Relaxed structures: TaWS2Se2

The amount of P in TaWS2Se2 was varied, by putting it in place of one S atom (next to 3 W) in cells of 24 and 12 atoms. In each cell the atoms and the lattice relaxed.

P substituting for S (next to 3 W) in TaWS2Se2 (P3m1), 12.5% P, relaxed in r2SCAN+D3(BJ) (VASP):
{"group": "P3m1", "cell": {"a": 6.655, "c": 12.534}, "sites": [["P", "1c", "2/3", "1/3", 0.6217], ["S", "1a", 0, 0, 0.3803], ["S", "3d", 0.1665, 0.3331, 0.62], ["S", "3d", 0.5029, 0.0058, 0.3846], ["Se", "1a", 0, 0, 0.1298], ["Se", "1c", "2/3", "1/3", 0.8712], ["Se", "3d", 0.1655, 0.3309, 0.8713], ["Se", "3d", 0.5001, 0.0002, 0.1233], ["Ta", "1c", "2/3", "1/3", 0.26], ["Ta", "3d", 0.1727, 0.3454, 0.263], ["W", "1a", 0, 0, 0.7377], ["W", "3d", 0.0001, 0.5001, 0.7375]]}

P substituting for S (next to 3 W) in TaWS2Se2 (P3m1), 12.5% P, relaxed in rev-vdW-DF2 (VASP):
{"group": "P3m1", "cell": {"a": 6.649, "c": 12.515}, "sites": [["P", "1c", "2/3", "1/3", 0.6191], ["S", "1a", 0, 0, 0.3844], ["S", "3d", 0.1666, 0.3331, 0.6185], ["S", "3d", 0.5012, 0.0024, 0.3857], ["Se", "1a", 0, 0, 0.1247], ["Se", "1c", "2/3", "1/3", 0.873], ["Se", "3d", 0.0004, 0.5002, 0.1223], ["Se", "3d", 0.1656, 0.3312, 0.8735], ["Ta", "1c", "2/3", "1/3", 0.2608], ["Ta", "3d", 0.1685, 0.337, 0.2627], ["W", "1a", 0, 0, 0.7378], ["W", "3d", 0.0005, 0.5003, 0.7375]]}

P substituting for S (next to 3 W) in TaWS2Se2 (P3m1), 25% P, relaxed in r2SCAN+D3(BJ) (VASP):
12
Lattice="1.6722 -2.8963 0 -3.3444 0 0 0 0 -23.9514" pbc="T T T"
Se -1.687 -1.925 -22.552
W -0.015 -0.96 -20.889
S -1.687 -1.925 -19.405
S -0.015 -2.891 -16.491
Ta -0.015 -0.96 -14.983
Se -0.015 -2.891 -13.263
Se -0.015 -0.96 -10.165
W -0.015 -2.891 -8.492
P -0.015 -0.96 -7.098
S -0.015 -0.96 -4.977
Ta -1.687 -1.925 -3.478
Se -0.015 -0.96 -1.772

P substituting for S (next to 3 W) in TaWS2Se2 (P3m1), 25% P, relaxed in rev-vdW-DF2 (VASP):
12
Lattice="1.673 -2.8977 0 -3.3459 0 0 0 0 -23.993" pbc="T T T"
Se -1.688 -1.926 -22.584
W -0.015 -0.96 -20.899
S -1.688 -1.926 -19.402
S -0.015 -2.892 -16.555
Ta -0.015 -0.96 -15.031
Se -0.015 -2.892 -13.289
Se -0.015 -0.96 -10.238
W -0.015 -2.892 -8.539
P -0.015 -0.96 -7.125
S -0.015 -0.96 -4.968
Ta -1.688 -1.926 -3.457
Se -0.015 -0.96 -1.724

P substituting for S (next to 3 W) in TaWS2Se2 (P3m1), 25% P, relaxed in r2SCAN+rVV10 (VASP):
12
Lattice="1.6739 -2.8992 0 -3.3478 0 0 0 0 -24.0769" pbc="T T T"
Se -1.689 -1.927 -22.658
W -0.015 -0.961 -20.998
S -1.689 -1.927 -19.515
S -0.015 -2.894 -16.573
Ta -0.015 -0.961 -15.062
Se -0.015 -2.894 -13.338
Se -0.015 -0.961 -10.202
W -0.015 -2.894 -8.53
P -0.015 -0.961 -7.135
S -0.015 -0.961 -5.008
Ta -1.689 -1.927 -3.505
Se -0.015 -0.961 -1.794
